SnGe2Se2Te (P3m1)

The starting structure is that of GeSe (Fm-3m), with 1/3 of the Se replaced by Te and 1/3 of the Ge replaced by Sn in one ordered arrangement.

How was it computed?
VASP relaxed the cell in rev-vdW-DF2, with PBE PAW potentials (Ge_d, Se, Sn_d, Te), a 500 eV cutoff, Gaussian smearing of 0.1 eV. That geometry also served for the hybrid HSE06 (PySCF) and r2SCAN (VASP).

Computing times, on virtual CPUs of a shared server
Method | k-points | One run
rev-vdW-DF2 (VASP) | 11×11×4 | not given
r2SCAN (VASP) | 11×11×4 | not given
HSE06 (PySCF) | 6×6×2 | 55 min on 1 CPU
One run is the wall time to compute the 6-atom cell from scratch, at fixed geometry with those k-points, plus any analysis of its bands, orbitals and charges, which differs between methods.

Spin-orbit coupling is left out of the properties listed below, though the crystal holds Te.

Where are the atoms?
The crystal is trigonal (P3m1). Its primitive cell in extended XYZ format, in Å:
6
Lattice="4.1391 0 0 -2.0696 3.5846 0 0 0 10.5282" pbc="T T T"
Ge 0 0 10.308
Ge 0 2.39 7.109
Se 0 2.39 1.67
Se 2.07 1.195 8.985
Sn 2.07 1.195 3.228
Te 0 0 5.549

Sn has 3 Se at 2.85 and 3 Te at 3.33 Å.

What does the calculation predict?
Band gap (eV): rev-vdW-DF2 gives 0.38, HSE06 gives 0.54, r2SCAN gives 0.45
Formation energy (eV/atom): rev-vdW-DF2 gives −0.261
Volume per atom (Å³): rev-vdW-DF2 gives 26.03
Harmonic-mean electron mass (m_e): r2SCAN gives 0.329
Harmonic-mean hole mass (m_e): r2SCAN gives 0.11

In rev-vdW-DF2 the gap is direct.